Relaxed structures: CsErS2

Films of CsErS2 with (11-20) faces were cut to different thicknesses. Each has the bulk's composition, and bare surfaces. The in-plane lattice was held at the bulk's, and all atoms relaxed.

The (11-20) surface of CsErS2 (R-3m), 4.0 Å film, spin-polarized, relaxed in PBEsol:
8
Lattice="8.1849 0.0002 0 -1.9934 6.7059 0 0 0 15.0195" pbc="T T F"
Cs -0.997 3.353 6.118
S 2.078 1.353 6.436
S 4.114 5.353 6.436
Er 4.092 0 7.34
Er 3.096 3.353 7.679
S 5.11 2 8.583
S 1.081 4.706 8.583
Cs 0 0 8.902

The (11-20) surface of CsErS2 (R-3m), 8.1 Å film, spin-polarized, relaxed in PBEsol:
16
Lattice="8.1849 0.0002 0 -1.9934 6.7059 0 0 0 19.0584" pbc="T T F"
Cs -0.997 3.353 6.115
S 2.204 1.673 6.447
S 3.987 5.033 6.447
Er 4.092 0 6.971
Er 3.096 3.353 8.315
Cs 0 0 8.353
S 5.181 1.616 8.623
S 1.011 5.09 8.623
S 2.008 1.737 10.435
S 4.184 4.969 10.435
Er 4.092 0 10.744
Cs -0.997 3.353 10.706
Er 3.096 3.353 12.088
S 4.984 1.68 12.612
S 1.208 5.026 12.612
Cs 0 0 12.944
